Relaxed structures: LaYO3

Biaxial strain was applied to LaYO3 in the (0001) plane. Positive strain is tensile. The atoms and the rest of the lattice relaxed, so that the only stress is the imposed one.

LaYO3 (P3m1), -1.2% biaxial strain in the (0001) plane, relaxed in PBEsol (GPAW) (doubtful):
{"group": "P3m1", "cell": {"a": 3.734, "c": 5.998}, "sites": [["La", "1b", "1/3", "2/3", 0.7684], ["O", "1a", 0, 0, 0.6302], ["O", "1b", "1/3", "2/3", 0.3371], ["O", "1c", "2/3", "1/3", 0.0034], ["Y", "1a", 0, 0, 0.2608]]}

LaYO3 (P3m1), -2.4% biaxial strain in the (0001) plane, relaxed in PBEsol (GPAW) (doubtful):
{"group": "P3m1", "cell": {"a": 3.688, "c": 6.08}, "sites": [["La", "1b", "1/3", "2/3", 0.7677], ["O", "1a", 0, 0, 0.6279], ["O", "1b", "1/3", "2/3", 0.3394], ["O", "1c", "2/3", "1/3", 0.0047], ["Y", "1a", 0, 0, 0.2602]]}

LaYO3 (P3m1), -3.6% biaxial strain in the (0001) plane, relaxed in PBEsol (GPAW) (doubtful):
{"group": "P3m1", "cell": {"a": 3.643, "c": 6.165}, "sites": [["La", "1b", "1/3", "2/3", 0.7672], ["O", "1a", 0, 0, 0.6258], ["O", "1b", "1/3", "2/3", 0.3416], ["O", "1c", "2/3", "1/3", 0.0062], ["Y", "1a", 0, 0, 0.2592]]}

LaYO3 (P3m1), -3.6% biaxial strain in the (0001) plane, other dimensions held, relaxed in PBEsol (GPAW) (doubtful):
{"group": "P3m1", "cell": {"a": 3.643, "c": 5.913}, "sites": [["La", "1b", "1/3", "2/3", 0.7685], ["O", "1a", 0, 0, 0.628], ["O", "1b", "1/3", "2/3", 0.3399], ["O", "1c", "2/3", "1/3", 0.0079], ["Y", "1a", 0, 0, 0.2557]]}
